Relaxed structures: Mn2Ga5

Films of Mn2Ga5 with (100) faces were cut to different thicknesses. Each has the bulk's composition, and bare surfaces. The in-plane lattice was held at the bulk's, and all atoms relaxed.

Mn2Ga5 (P4/mbm), spin-polarized, relaxed in PBEsol (GPAW):
{"group": "P4/mbm", "cell": {"a": 8.695, "c": 2.656}, "sites": [["Ga", "2d", 0, 0.5, 0], ["Ga", "8i", 0.0645, 0.7947, 0], ["Mn", "4h", 0.178, 0.322, 0.5]]}

The (100) surface of Mn2Ga5 (P4/mbm), 4.3 Å film, spin-polarized, relaxed in PBEsol (GPAW):
7
Lattice="8.6955 0 0 0 2.6562 0 0 0 16.5739" pbc="T T F"
Ga 0.837 0 6.186
Ga 7.334 0 7.449
Mn 2.493 1.328 7.412
Ga 4.348 0 8.287
Ga 1.362 0 9.125
Mn 6.202 1.328 9.162
Ga 7.858 0 10.387

The (100) surface of Mn2Ga5 (P4/mbm), 8.7 Å film, spin-polarized, relaxed in PBEsol (GPAW):
14
Lattice="8.6955 0 0 0 2.6562 0 0 0 20.9205" pbc="T T F"
Ga 0.517 0 6.402
Mn 2.572 1.328 6.972
Ga 4.505 0 7.884
Ga 7.19 0 7.897
Ga 1.621 0 8.926
Mn 5.909 1.328 9.723
Ga 8.12 0 10.388
Ga 3.773 0 10.533
Mn 1.561 1.328 11.197
Ga 5.969 0 11.995
Ga 0.157 0 13.037
Ga 2.842 0 13.023
Mn 6.92 1.328 13.949
Ga 4.865 0 14.519

The (100) surface of Mn2Ga5 (P4/mbm), 13.0 Å film, spin-polarized, relaxed in PBEsol (GPAW):
21
Lattice="8.6955 0 0 0 2.6562 0 0 0 25.2672" pbc="T T F"
Ga 0.471 0 6.434
Mn 2.537 1.328 6.939
Ga 7.033 0 7.765
Ga 4.431 0 7.912
Ga 1.679 0 8.912
Mn 5.844 1.328 9.778
Ga 8.07 0 10.139
Ga 3.785 0 10.672
Mn 1.583 1.328 11.127
Ga 6.062 0 12.093
Ga 0 0 12.634
Ga 2.633 0 13.175
Mn 7.113 1.328 14.14
Ga 4.911 0 14.596
Ga 0.625 0 15.128
Mn 2.852 1.328 15.489
Ga 7.017 0 16.355
Ga 4.264 0 17.355
Ga 1.662 0 17.502
Mn 6.159 1.328 18.328
Ga 8.225 0 18.833
